Trigonal GdLiO2 from first principles

This crystal was modelled from GdCuO2 (R-3m; itself a constructed crystal) by replacing Cu by Ag, then replacing Ag by Li.

Method
We optimised the atoms and lattice with plane-wave PBEsol, keeping the symmetry. For comparison we relaxed it with the hybrid HSE06 and the machine-learned potential SevenNet-0.

Computing times, on virtual CPUs of a shared AMD EPYC server
Method | k-points | One run
PBEsol | 10×10×10 | 54 s on 1 CPU
r2SCAN | 10×10×10 | 26 s on 1 CPU
HSE06 | 4×4×4 | 25 s on 1 CPU
HSE12s | 4×4×4 | 28 s on 1 CPU
SevenNet-0 | n/a | under 1 s on 1 CPU
One run is the wall time to compute the 4-atom cell from scratch, at fixed geometry with those k-points, plus any analysis of its bands, orbitals and charges, which differs between methods. Semilocal runs correct the energies, forces and stresses of HSE06 and HSE12s for a coarse k-mesh, and a single run's time leaves them out.

PBEsol: Without U the 4f levels lie too near the Fermi level. HSE06: An open 4f shell can settle in one of several states, which need not be the lowest. The HSE06 k-mesh is coarse, which can put its gap about 0.05 eV off. Bulk GdLiO2 was computed with parallel spins. At its relaxed geometry under PBEsol, the lower of two antiparallel starts ends within 15 meV per magnetic atom, so the true order is left open.

Properties
Property | PBEsol | HSE06 | SevenNet-0
Band gap (eV) | 2.48 | 4.30 | n/a
Formation energy (eV/atom) | −2.811 | −2.835 | −2.773
Spin moment per atom (μB) | 1.75 | 1.75 | n/a
Volume per atom (Å³) | 15.45 | 15.69 | 16.04
Bulk modulus (GPa) | 99 | n/a | n/a

In PBEsol the valence edge is mainly O p and Gd f; the conduction edge is mainly Li s, Gd s and O s.

Experiment
A sample of this composition has been made, with a cell that fits Pnma (Gondrand et al., 1963).

Stability
At 0 K, PBEsol finds no imaginary vibration at the zone centre, though SevenNet-0 finds almost no stiffness against one strain.

Structure
{"space_group": "R-3m (No. 166, hexagonal axes)", "abc_angstrom": [3.519, 3.519, 17.285], "angles": [90, 90, 120], "sites": [["O", "6c", 0, 0, 0.3973], ["Li", "3b", 0, 0, 0.5], ["Gd", "3a", 0, 0, 0]]}